Crystal record: SrMgSb (I4/mmm)

This crystal was built from SrCaSb (I4/mmm) by replacing Ca by Mg.

How was it computed?
r2SCAN: meta-GGA DFT (VASP), gave the structure
PBEsol: plane-wave DFT (VASP), relaxed for itself
PET-MAD-S 1.6: machine-learned potential, relaxed for itself

Computing times, on virtual CPUs of a shared AMD EPYC server
Method | k-points | One run
r2SCAN (VASP) | 8×8×8 | 3.4 min on 2 CPUs
PBEsol (VASP) | 8×8×8 | 2.3 min on 1 CPU
mBEEF (VASP) | 8×8×8 | 15 min on 1 CPU
HSE06 (VASP) | 5×5×5 | 9.3 min on 16 CPUs
PET-MAD-S 1.6 | n/a | under 1 s on 1 CPU
One run is the wall time to compute the 6-atom cell from scratch, at fixed geometry with those k-points, plus any analysis of its bands, orbitals and charges, which differs between methods.

Where are the atoms?
The crystal is tetragonal (I4/mmm). Its primitive cell in POSCAR format:
SrMgSb
1.0
0 -4.608 0
-4.608 0 0
2.304 -2.304 -8.3971
Mg Sr Sb
2 2 2
Direct
0.5 0 0
0 0.5 0
0.1677 0.8323 0.6647
0.8323 0.1677 0.3353
0.3744 0.6256 0.2513
0.6256 0.3744 0.7487

What does the calculation predict?
Property | Method and value
Formation energy (eV/atom) | r2SCAN gives −0.871, PBEsol gives −0.763, PET-MAD-S 1.6 gives −0.855
Volume per atom (Å³) | r2SCAN gives 29.72, PBEsol gives 28.84, PET-MAD-S 1.6 gives 29.47
Bulk modulus (GPa) | PET-MAD-S 1.6 gives 38

It has no band gap in r2SCAN.

What is known of its stability?
At 0 K, PET-MAD-S 1.6 finds it unstable, with imaginary vibration in a supercell of 48 atoms (down to 83i cm⁻¹).